Crystal record: Pb3SnHg2Te6 (P3m1)

The starting structure is that of PbTe (Fm-3m), with 1/3 of the Pb replaced by Hg and 1/6 of the Pb replaced by Sn in one ordered arrangement.

PBEsol: plane-wave DFT (VASP), gave the structure
HSE06: hybrid DFT (VASP), at the PBEsol geometry
PET-OMat-S: machine-learned potential, relaxed for itself
r2SCAN: meta-GGA DFT (GPAW), at the PBEsol geometry

Computing times, on virtual CPUs of a shared Intel Xeon server
Method | k-points | One run
PBEsol (VASP) | 8×8×2 | not given
r2SCAN (GPAW) | 8×8×2 | 20 min on 8 CPUs
OFR2 (VASP) | 8×8×2 | not given
HSE06 (VASP) | 8×8×2 | not given
PET-OMat-S | n/a | under 1 s on 1 CPU
One run is the wall time to compute the 12-atom cell from scratch, at fixed geometry with those k-points, plus any analysis of its bands, orbitals and charges, which differs between methods. HSE06 (VASP) takes its exact exchange from every second k-point along each axis.

A machine-learned potential finds that this structure, once disturbed, distorts and gains at least 38 meV per atom. HSE06 tends to make a metal's bands too wide and its moments too large, so a GGA is often nearer to measurement. The density of states is a broadened average over interpolated bands, and can be 20% or more from the value at the Fermi level itself.

The crystal is trigonal (P3m1). Its primitive cell in POSCAR format:
Pb3SnHg2Te6
1.0
4.4565 0 0
-2.2282 3.8594 0
0 0 21.5102
Sn Te Hg Pb
1 6 2 3
Direct
0.3333 0.6667 0.9215
0 0 0.002
0.3333 0.6667 0.1554
0.6667 0.3333 0.3325
0 0 0.5092
0.3333 0.6667 0.6626
0.6667 0.3333 0.8395
0.6667 0.3333 0.0799
0.6667 0.3333 0.5841
0 0 0.2441
0.3333 0.6667 0.4204
0 0 0.7488

At 0 K, PET-OMat-S finds it unstable, with imaginary vibration at the zone centre (down to 30i cm⁻¹).

Property | PBEsol | HSE06 | PET-OMat-S | r2SCAN
Formation energy (eV/atom) | −0.226 | n/a | −0.241 | n/a
Volume per atom (Å³) | 30.83 | n/a | 32.83 | n/a
Density of states within 0.4 eV of E_F (states/eV per atom) | 0.35 | 0.20 | n/a | 0.27

It has no band gap in PBEsol. It has none in HSE06 either.